Ti5Ir3 (P4/mmm)

The starting structure is a calculated one from the Alexandria database (agm005535228).

How was it computed?
We optimised the atoms and lattice with plane-wave r2SCAN in our DFT code, keeping the symmetry. For comparison we relaxed it with the hybrid HSE06 (our DFT code).

Computing times, on virtual CPUs of a shared Intel Xeon server
Method | k-points | One run
r2SCAN (our DFT code) | 12×12×3 | 79 s on 1 CPU
SCAN+rVV10 (VASP) | 12×12×3 | not given
r2SCAN+rVV10 (our DFT code) | 12×12×3 | 70 s on 1 CPU
HSE06 (our DFT code) | 10×10×3 | 78 s on 6 CPUs
HISS (our DFT code) | 10×10×3 | 65 s on 6 CPUs
One run is the wall time to compute the 8-atom cell from scratch, at fixed geometry with those k-points, plus any analysis of its bands, orbitals and charges, which differs between methods.

The resistivity is only the part that phonons cause in a perfect, ordered crystal, by the Boltzmann equation with harmonic phonons and no thermal expansion. In tests, half of 74 compounds measured 1.1 to 2 times r2SCAN's value, or 1.2 to 2.1 times PBEsol's, in part from their defects. A quarter measured more, carbides often several times as much, and a few about a third less than was computed. Spin-orbit coupling is left out, and can matter with Ir: in tests with Ta, W, Re, Ir and Pt, leaving it out put the resistivity 4 to 36% low. The mean over directions is the inverse of the mean conductivity, and is near a polycrystal's value. HSE06 tends to make a metal's bands too wide and its moments too large, so a GGA is often nearer to measurement.

What does the calculation predict?
Property | r2SCAN | HSE06
Formation energy (eV/atom) | −0.815 | −0.889
Volume per atom (Å³) | 15.15 | 15.03
Resistivity from phonons at 300 K (mean over directions), in μΩ cm | 47.7 | n/a

It has no band gap in r2SCAN, and the states at the Fermi level are mainly Ti d and Ir d. It has none in HSE06 or HISS either.

What is known of its stability?
At 0 K, r2SCAN finds no imaginary vibration in a supercell of 256 atoms.

Where are the atoms?
The crystal is tetragonal (P4/mmm). Its primitive cell in JSON:
{"lattice_angstrom": [[3.0661, 0.0, 0.0], [0.0, 3.0661, 0.0], [0.0, 0.0, 12.8891]], "species": ["Ti", "Ti", "Ti", "Ti", "Ti", "Ir", "Ir", "Ir"], "fractional": [[0.0, 0.0, 0.0], [0.0, 0.0, 0.2461], [0.0, 0.0, 0.7539], [0.5, 0.5, 0.377], [0.5, 0.5, 0.623], [0.0, 0.0, 0.5], [0.5, 0.5, 0.1206], [0.5, 0.5, 0.8794]]}